Relaxed structures: Ni4Pt4Cu

Biaxial strain was applied to Ni4Pt4Cu in the (110) plane. Positive strain is tensile. Indices refer to the conventional cell of the ordered crystal (I4/mmm). The atoms and the rest of the lattice relaxed, so that the only stress is the imposed one.

Ni4Pt4Cu (I4/mmm), spin-polarized, relaxed in PBEsol (VASP):
{"group": "I4/mmm", "cell": {"a": 7.914, "c": 3.668}, "sites": [["Cu", "2a", 0, 0, 0], ["Ni", "8i", 0, 0.3421, 0], ["Pt", "8h", 0.1671, 0.1671, 0.5]]}

Ni4Pt4Cu (I4/mmm), -3% biaxial strain in the (110) plane, spin-polarized, relaxed in PBEsol (VASP):
{"group": "Fmmm", "cell": {"a": 3.558, "b": 10.856, "c": 11.626}, "sites": [["Cu", "4a", 0, 0, 0], ["Ni", "16m", 0, 0.1724, 0.1709], ["Pt", "8h", 0, 0.1646, 0.5], ["Pt", "8i", 0, 0, 0.3322]]}

Ni4Pt4Cu (I4/mmm), -1.5% biaxial strain in the (110) plane, spin-polarized, relaxed in PBEsol (VASP):
{"group": "Fmmm", "cell": {"a": 3.614, "b": 11.024, "c": 11.41}, "sites": [["Cu", "4a", 0, 0, 0], ["Ni", "16m", 0, 0.1718, 0.1709], ["Pt", "8h", 0, 0.1658, 0.5], ["Pt", "8i", 0, 0, 0.3325]]}

Ni4Pt4Cu (I4/mmm), +1.5% biaxial strain in the (110) plane, spin-polarized, relaxed in PBEsol (VASP):
{"group": "Fmmm", "cell": {"a": 3.724, "b": 10.97, "c": 11.36}, "sites": [["Cu", "4a", 0, 0, 0], ["Ni", "16m", 0, 0.1713, 0.1702], ["Pt", "8h", 0, 0.1666, 0.5], ["Pt", "8i", 0, 0, 0.3316]]}

Ni4Pt4Cu (I4/mmm), +3% biaxial strain in the (110) plane, spin-polarized, relaxed in PBEsol (VASP):
{"group": "Fmmm", "cell": {"a": 3.779, "b": 10.736, "c": 11.528}, "sites": [["Cu", "4a", 0, 0, 0], ["Ni", "16m", 0, 0.1717, 0.1693], ["Pt", "8h", 0, 0.1659, 0.5], ["Pt", "8i", 0, 0, 0.3301]]}

Ni4Pt4Cu (I4/mmm), +3% biaxial strain in the (110) plane, other dimensions held, spin-polarized, relaxed in PBEsol (VASP):
{"group": "Fmmm", "cell": {"a": 3.779, "b": 11.192, "c": 11.528}, "sites": [["Cu", "4a", 0, 0, 0], ["Ni", "16m", 0, 0.1709, 0.1701], ["Pt", "8h", 0, 0.1668, 0.5], ["Pt", "8i", 0, 0, 0.3316]]}
